Trigonal B5SbAs4 from first principles

B5SbAs4 was built from B5PAs4 (R3m; itself made from BAs by substitution) by replacing P by Sb.

Method
Structure relaxed by r2SCAN in the program VASP. Also run on that structure: G0W0@r2SCAN (VASP). Relaxed separately: PBEsol (VASP).

Computing times, on virtual CPUs of a shared AMD EPYC server
Method | k-points | One run
r2SCAN (VASP) | 8×8×8 | 2.9 min on 2 CPUs
PBEsol (VASP) | 8×8×8 | 2.8 min on 1 CPU
r2SCAN-L (VASP) | 8×8×8 | 2.5 min on 2 CPUs
SCAN (VASP) | 8×8×8 | 2.4 min on 4 CPUs
DD-RSH-CAM (VASP) | 5×5×5 | 13 min on 16 CPUs
HSE06 (VASP) | 5×5×5 | 13 min on 16 CPUs
G0W0@r2SCAN (VASP) | 5×5×5 | 78 min on 16 CPUs
evGW0@PBEsol (VASP) | 3×3×3 | 8.5 min on 16 CPUs
One run is the wall time to compute the 10-atom cell from scratch, at fixed geometry with those k-points, plus any analysis of its bands, orbitals and charges, which differs between methods. One run of DD-RSH-CAM (VASP) leaves out the run for its permittivity. Semilocal runs correct the energies, forces and stresses of HSE06 (VASP) for a coarse k-mesh, and a single run's time leaves them out.

The G0W0@r2SCAN gap is rough, as its basis and k-mesh aren't fully converged. Spin-orbit coupling is left out of the properties listed below, though the crystal holds Sb.

Structure
The crystal is trigonal (R3m). Its primitive cell in extended XYZ format, in Å:
10
Lattice="-1.7276 2.9923 0 1.7276 2.9923 0 -1.7276 -0.9974 -14.1178" pbc="T T T"
B -1.728 2.992 -2.266
B 0 3.99 -5.015
B 0 1.995 -7.766
B -1.728 2.992 -10.517
B -1.728 0.997 -13.244
Sb 0 1.995 -14.099
As 0 3.99 -2.939
As 0 1.995 -5.692
As -1.728 2.992 -8.444
As -1.728 0.997 -11.196

Properties
Property | r2SCAN | G0W0@r2SCAN | PBEsol
Band gap (eV) | 0.82 | 1.29 | 0.56
Formation energy (eV/atom) | 0.028 | n/a | 0.098
Volume per atom (Å³) | 14.60 | n/a | 14.49
Harmonic-mean electron mass (m_e) | 0.292 | n/a | 0.297
Harmonic-mean hole mass (m_e) | 0.26 | n/a | 0.28

In r2SCAN the gap is indirect; the valence edge is mainly B p and Sb p. The self-consistent evGW0@PBEsol in the program VASP gives a band gap of 1.21 eV.

Stability
At 0 K, the machine-learned potential SevenNet-l3i5 finds no imaginary vibration in a supercell of 40 atoms. In r2SCAN it is unstable against its elements.